Relaxed structures: Ti2Pt2S3Se5

In Ti2Pt2S3Se5, one S atom in 6 (site 3 of 3) was replaced by P or As. All runs used one cell of 24 atoms, in which the atoms and the lattice relaxed.

Ti2Pt2S3Se5 (Pm), relaxed in HSE06+D3(BJ):
{"group": "Pm", "cell": {"a": 6.12, "b": 3.535, "c": 10.785, "beta": 90.04}, "sites": [["Pt", "1a", 0.9996, 0, 0.4908], ["Pt", "1b", 0.4999, 0.5, 0.4924], ["S", "1a", 0.3349, 0, 0.3786], ["S", "1a", 0.6662, 0, 0.1293], ["S", "1b", 0.8313, 0.5, 0.3776], ["Se", "1a", 0.3321, 0, 0.8683], ["Se", "1a", 0.6677, 0, 0.6176], ["Se", "1b", 0.1654, 0.5, 0.6169], ["Se", "1b", 0.1676, 0.5, 0.1451], ["Se", "1b", 0.8346, 0.5, 0.8665], ["Ti", "1a", 0.9959, 0, 0.008], ["Ti", "1b", 0.5047, 0.5, 0.009]]}

P substituting for S (site 3 of 3) in Ti2Pt2S3Se5 (Pm), 1 in 6, relaxed in r2SCAN+D3(BJ):
24
Lattice="6.2038 3.5819 -0.0308 -6.2038 3.5819 0.0308 -0.0527 -3.5819 11.0218" pbc="T T T"
Ti 0 0 0.108
Ti -3.052 1.777 0.148
Ti 3.152 1.805 0.117
Ti -0.036 3.582 0.166
S 4.152 3.582 1.41
S -2.054 3.582 1.472
Se 1.076 1.754 1.629
Se 1.076 5.409 1.629
S -1.091 1.784 4.138
S 5.113 1.798 4.107
S 2.033 3.582 4.131
P 2.004 0 4.203
Pt -0.058 0 5.339
Pt 3.061 1.798 5.322
Pt -0.045 3.582 5.343
Pt -3.143 1.784 5.353
Se -5.205 1.801 6.719
Se 0.999 1.781 6.688
Se -2.116 3.582 6.703
Se -2.109 0 6.883
Se -1.057 -1.769 9.643
Se -1.057 1.769 9.643
Se -4.187 0 9.669
Se 2.017 0 9.656

P substituting for S (site 3 of 3) in Ti2Pt2S3Se5 (Pm), 1 in 6, relaxed in rVV10:
24
Lattice="6.3129 3.644 -0.0281 -6.3129 3.644 0.0281 -0.0486 -3.644 11.0917" pbc="T T T"
Ti 0.005 0 0.092
Ti -3.103 1.797 0.137
Ti 3.21 1.847 0.109
Ti -0.061 3.644 0.151
S 4.223 3.644 1.405
S -2.091 3.644 1.464
Se 1.092 1.786 1.632
Se 1.092 5.502 1.632
S 5.208 1.829 4.131
P 2.044 0 4.229
S -1.105 1.815 4.159
S 2.074 3.644 4.155
Pt -0.053 0 5.392
Pt -3.194 1.816 5.403
Pt 3.119 1.828 5.375
Pt -0.041 3.644 5.395
Se -5.292 1.831 6.802
Se 1.021 1.813 6.774
Se -2.147 3.644 6.787
Se -2.141 0 6.97
Se -1.071 -1.797 9.669
Se -4.261 0 9.7
Se 2.061 0 9.688
Se -1.071 1.797 9.669

P substituting for S (site 3 of 3) in Ti2Pt2S3Se5 (Pm), 1 in 6, relaxed in HSE06+D3(BJ):
24
Lattice="6.1265 3.5365 -0.0259 -6.1265 3.5365 0.0259 -0.0457 -3.5365 10.5615" pbc="T T T"
Ti -0.004 0 0.089
Ti -3.021 1.755 0.129
Ti 3.106 1.782 0.103
Ti -0.041 3.537 0.153
S 4.094 3.537 1.395
S -2.038 3.537 1.459
Se 1.062 1.719 1.61
Se 1.062 5.354 1.61
S -1.07 1.762 3.933
S 5.057 1.774 3.907
S 2.017 3.537 3.93
P 1.987 0 3.965
Pt -0.052 0 5.13
Pt -3.095 1.759 5.143
Pt 3.032 1.777 5.117
Pt -0.037 3.537 5.131
Se -5.132 1.78 6.491
Se 0.994 1.756 6.465
Se -2.084 3.537 6.479
Se -2.075 0 6.648
Se -1.041 -1.739 9.173
Se -4.132 0 9.192
Se 1.994 0 9.19
Se -1.041 1.739 9.173

As substituting for S (site 3 of 3) in Ti2Pt2S3Se5 (Pm), 1 in 6, relaxed in r2SCAN+D3(BJ):
24
Lattice="6.2196 3.5917 -0.0272 -6.2196 3.5917 0.0272 -0.0467 -3.5917 11.0374" pbc="T T T"
Ti -0.004 0 0.091
Ti -3.063 1.777 0.131
Ti 3.157 1.814 0.104
Ti -0.049 3.592 0.157
S 4.159 3.592 1.398
S -2.068 3.592 1.458
Se 1.071 1.76 1.611
Se 1.071 5.423 1.611
As 2.02 0 4.083
S 5.131 1.809 4.148
S -1.089 1.782 4.175
S 2.053 3.592 4.17
Pt -0.073 0 5.378
Pt -3.129 1.764 5.392
Pt 3.091 1.827 5.365
Pt -0.037 3.592 5.368
Se -5.208 1.809 6.728
Se 1.012 1.782 6.7
Se -2.119 3.592 6.714
Se -2.102 0 6.956
Se -1.058 -1.77 9.648
Se -1.058 1.77 9.648
Se -4.195 0 9.673
Se 2.021 0 9.667

As substituting for S (site 3 of 3) in Ti2Pt2S3Se5 (Pm), 1 in 6, relaxed in rVV10:
24
Lattice="6.3302 3.6538 -0.0235 -6.3302 3.6538 0.0235 -0.0406 -3.6538 11.1223" pbc="T T T"
Ti 0.001 0 0.076
Ti -3.115 1.795 0.12
Ti 3.216 1.859 0.096
Ti -0.079 3.654 0.148
S 4.228 3.654 1.394
S -2.109 3.654 1.451
Se 1.085 1.792 1.613
Se 1.085 5.516 1.613
As 2.062 0 4.099
S -1.1 1.812 4.204
S 5.23 1.842 4.181
S 2.099 3.654 4.202
Pt -0.068 0 5.439
Pt -3.176 1.794 5.45
Pt 3.155 1.86 5.426
Pt -0.03 3.654 5.427
Se -5.292 1.84 6.816
Se 1.038 1.814 6.793
Se -2.15 3.654 6.804
Se -2.131 0 7.06
Se -1.073 -1.796 9.69
Se -4.272 0 9.719
Se 2.066 0 9.715
Se -1.073 1.796 9.69

As substituting for S (site 3 of 3) in Ti2Pt2S3Se5 (Pm), 1 in 6, relaxed in HSE06+D3(BJ):
24
Lattice="6.143 3.5452 -0.0195 -6.143 3.5452 0.0195 -0.0343 -3.5452 10.6014" pbc="T T T"
Ti -0.013 0 0.073
Ti -3.031 1.755 0.11
Ti 3.112 1.79 0.09
Ti -0.052 3.545 0.141
S -2.054 3.545 1.443
S 4.1 3.545 1.385
Se 1.054 1.731 1.588
Se 1.054 5.36 1.588
As 2.009 0 3.881
S -1.063 1.761 3.978
S 5.08 1.784 3.959
S 2.04 3.545 3.978
Pt -0.063 0 5.181
Pt -3.076 1.739 5.194
Pt 3.067 1.806 5.175
Pt -0.025 3.545 5.166
Se -5.134 1.785 6.512
Se 1.009 1.76 6.493
Se -2.081 3.545 6.504
Se -2.064 0 6.734
Se -1.039 -1.741 9.2
Se -4.136 0 9.219
Se 2.003 0 9.222
Se -1.039 1.741 9.2
